Relaxed structures: CrHf2CN2

One point defect at a time was put into CrHf2CN2: C-on-N antisite (next to 6 Hf); Hf vacancy (next to 3 C and 3 N); Cr-on-Hf antisite (next to 3 C and 3 N). The perfect cell has 24 atoms. Its lattice was held, and the atoms relaxed.

A neutral C-on-N antisite (next to 6 Hf) in CrHf2CN2 (P3m1), 24-atom cell, spin-polarized, relaxed in PBEsol:
{"group": "P3m1", "cell": {"a": 6.346, "c": 7.349}, "sites": [["C", "1a", 0, 0, 0.5055], ["C", "1b", "1/3", "2/3", 0.1408], ["C", "3d", 0.3337, 0.1668, 0.141], ["Cr", "1a", 0, 0, 0.0106], ["Cr", "3d", 0.5003, 0.0006, 0.0103], ["Hf", "1b", "1/3", "2/3", 0.6873], ["Hf", "1c", "2/3", "1/3", 0.3156], ["Hf", "3d", 0.1664, 0.3328, 0.3172], ["Hf", "3d", 0.3313, 0.1656, 0.6848], ["N", "1c", "2/3", "1/3", 0.8405], ["N", "3d", 0, 0.5, 0.5065], ["N", "3d", 0.1675, 0.335, 0.8401]]}

A neutral Hf vacancy (next to 3 C and 3 N) in CrHf2CN2 (P3m1), 24-atom cell, spin-polarized, relaxed in PBEsol:
{"group": "P3m1", "cell": {"a": 6.346, "c": 7.349}, "sites": [["C", "1c", "2/3", "1/3", 0.1314], ["C", "3d", 0.1628, 0.3255, 0.1488], ["Cr", "1b", "1/3", "2/3", 0.9894], ["Cr", "3d", 0.2831, 0.1415, 0.0127], ["Hf", "1c", "2/3", "1/3", 0.7117], ["Hf", "3d", 0.1642, 0.3283, 0.6695], ["Hf", "3d", 0.5021, 0.0042, 0.3136], ["N", "1a", 0, 0, 0.8424], ["N", "1b", "1/3", "2/3", 0.5005], ["N", "3d", 0.0162, 0.5081, 0.8421], ["N", "3d", 0.3531, 0.1765, 0.5166]]}

A neutral Cr-on-Hf antisite (next to 3 C and 3 N) in CrHf2CN2 (P3m1), 24-atom cell, spin-polarized, relaxed in PBEsol (doubtful):
{"group": "P3m1", "cell": {"a": 6.346, "c": 7.349}, "sites": [["C", "1c", "2/3", "1/3", 0.1408], ["C", "3d", 0.1625, 0.325, 0.1452], ["Cr", "1a", 0, 0, 0.2803], ["Cr", "1b", "1/3", "2/3", 0.0105], ["Cr", "3d", 0.3288, 0.1644, 0.0184], ["Hf", "1c", "2/3", "1/3", 0.6924], ["Hf", "3d", 0.1653, 0.3306, 0.6812], ["Hf", "3d", 0.5013, 0.0025, 0.3182], ["N", "1a", 0, 0, 0.8367], ["N", "1b", "1/3", "2/3", 0.5061], ["N", "3d", 0.0025, 0.5013, 0.8392], ["N", "3d", 0.3364, 0.1682, 0.5089]]}
